Relaxed structures: Ga2TeSe

Biaxial strain was applied to Ga2TeSe in the (0001) plane. Positive strain is tensile. Indices refer to the conventional cell of the ordered crystal (R3m). The atoms and the rest of the lattice relaxed, so that the only stress is the imposed one.

Ga2TeSe (R3m), -2% biaxial strain in the (0001) plane, relaxed in PBE+D3(BJ) (VASP):
{"group": "R3m", "cell": {"a": 3.859, "c": 24.613}, "sites": [["Ga", "3a", 0, 0, 0.8967], ["Ga", "3a", 0, 0, 0.9957], ["Se", "3a", 0, 0, 0.3757], ["Te", "3a", 0, 0, 0.1742]]}

Ga2TeSe (R3m), +1% biaxial strain in the (0001) plane, relaxed in PBE+D3(BJ) (VASP):
{"group": "R3m", "cell": {"a": 3.977, "c": 24.096}, "sites": [["Ga", "3a", 0, 0, 0.8955], ["Ga", "3a", 0, 0, 0.997], ["Se", "3a", 0, 0, 0.3755], ["Te", "3a", 0, 0, 0.1743]]}

Ga2TeSe (R3m), +2% biaxial strain in the (0001) plane, relaxed in PBE+D3(BJ) (VASP):
{"group": "R3m", "cell": {"a": 4.017, "c": 23.912}, "sites": [["Ga", "3a", 0, 0, 0.8951], ["Ga", "3a", 0, 0, 0.9975], ["Se", "3a", 0, 0, 0.3755], ["Te", "3a", 0, 0, 0.1742]]}

Ga2TeSe (R3m), +2% biaxial strain in the (0001) plane, other dimensions held, relaxed in PBE+D3(BJ) (VASP):
{"group": "R3m", "cell": {"a": 4.017, "c": 24.274}, "sites": [["Ga", "3a", 0, 0, 0.8957], ["Ga", "3a", 0, 0, 0.9968], ["Se", "3a", 0, 0, 0.3744], ["Te", "3a", 0, 0, 0.1754]]}
